Relaxed structures: TaGa3

In TaGa3, a fraction x of the Ga atoms was replaced by Ag. Every composition used one cell of 8 atoms with 6 of these sites, and the atoms and the lattice relaxed.

TaGa2Ag (Fmmm), relaxed in PBE (VASP):
{"group": "Fmmm", "cell": {"a": 5.901, "b": 5.907, "c": 7.832}, "sites": [["Ag", "4b", 0, 0, 0.5], ["Ga", "8f", 0.25, 0.25, 0.25], ["Ta", "4a", 0, 0, 0]]}

TaGa2Ag (Fmmm), relaxed in LDA (SIESTA):
{"group": "Fmmm", "cell": {"a": 5.811, "b": 5.812, "c": 7.513}, "sites": [["Ag", "4b", 0, 0, 0.5], ["Ga", "8f", 0.25, 0.25, 0.25], ["Ta", "4a", 0, 0, 0]]}

Ta2Ga3Ag3 (P-4m2), unstable to distortion according to a learned potential, relaxed in LDA (SIESTA):
{"group": "P-4m2", "cell": {"a": 4.455, "c": 6.376}, "sites": [["Ag", "1c", 0.5, 0.5, 0.5], ["Ag", "2g", 0, 0.5, 0.7524], ["Ga", "1a", 0, 0, 0], ["Ga", "1b", 0.5, 0.5, 0], ["Ga", "1d", 0, 0, 0.5], ["Ta", "2g", 0, 0.5, 0.2445]]}

Ta2GaAg5 (P-4m2), relaxed in LDA (SIESTA):
{"group": "P-4m2", "cell": {"a": 4.514, "c": 6.284}, "sites": [["Ag", "1a", 0, 0, 0], ["Ag", "1b", 0.5, 0.5, 0], ["Ag", "1c", 0.5, 0.5, 0.5], ["Ag", "2g", 0, 0.5, 0.7466], ["Ga", "1d", 0, 0, 0.5], ["Ta", "2g", 0, 0.5, 0.2533]]}

TaAg3 (I4/mmm), relaxed in PBE (VASP):
{"group": "I4/mmm", "cell": {"a": 4.627, "c": 6.54}, "sites": [["Ag", "2b", 0, 0, 0.5], ["Ag", "4d", 0, 0.5, 0.25], ["Ta", "2a", 0, 0, 0]]}
